Relaxed structures: WSi2

Films of WSi2 with (110) faces were cut to different thicknesses. Each has the bulk's composition, and bare surfaces. The in-plane lattice was held at the bulk's, and all atoms relaxed.

The (110) surface of WSi2 (I4/mmm), 4.5 Å film, relaxed in LDA (GPAW):
6
Lattice="4.495 -0.0008 0 -2.2345 3.9003 0 0 0 15.254" pbc="T T F"
Si 3.387 0.641 6.411
Si -1.127 3.258 6.411
W 1.13 1.95 6.675
W 0 0 8.579
Si 2.238 1.308 8.843
Si 0.023 2.592 8.843

The (110) surface of WSi2 (I4/mmm), 6.8 Å film, relaxed in LDA (GPAW):
9
Lattice="4.495 -0.0008 0 -2.2345 3.9003 0 0 0 17.5079" pbc="T T F"
Si 3.404 0.632 6.453
Si -1.143 3.268 6.453
W 1.13 1.95 6.632
W 0 0 8.754
Si 2.246 1.303 8.754
Si 0.014 2.597 8.754
W 1.13 1.95 10.876
Si 3.404 0.632 11.055
Si -1.143 3.268 11.055

The (110) surface of WSi2 (I4/mmm), 9.0 Å film, relaxed in LDA (GPAW):
12
Lattice="4.495 -0.0008 0 -2.2345 3.9003 0 0 0 19.7619" pbc="T T F"
Si 3.41 0.628 6.449
Si -1.15 3.271 6.449
W 1.13 1.95 6.628
Si 2.25 1.301 8.742
Si 0.011 2.599 8.742
W 0 0 8.771
Si 3.376 0.648 11.02
W 1.13 1.95 10.991
Si -1.115 3.251 11.02
W 0 0 13.134
Si 2.215 1.321 13.313
Si 0.045 2.579 13.313

The (110) surface of WSi2 (I4/mmm), 11.3 Å film, relaxed in LDA (GPAW):
15
Lattice="4.495 -0.0008 0 -2.2345 3.9003 0 0 0 22.0159" pbc="T T F"
Si 3.41 0.628 6.46
Si -1.149 3.271 6.46
W 1.13 1.95 6.615
Si 2.244 1.304 8.735
Si 0.016 2.596 8.735
W 0 0 8.785
Si 3.371 0.651 11.008
W 1.13 1.95 11.008
Si -1.111 3.249 11.008
W 0 0 13.231
Si 2.244 1.304 13.281
Si 0.016 2.596 13.281
W 1.13 1.95 15.4
Si 3.41 0.628 15.556
Si -1.149 3.271 15.556
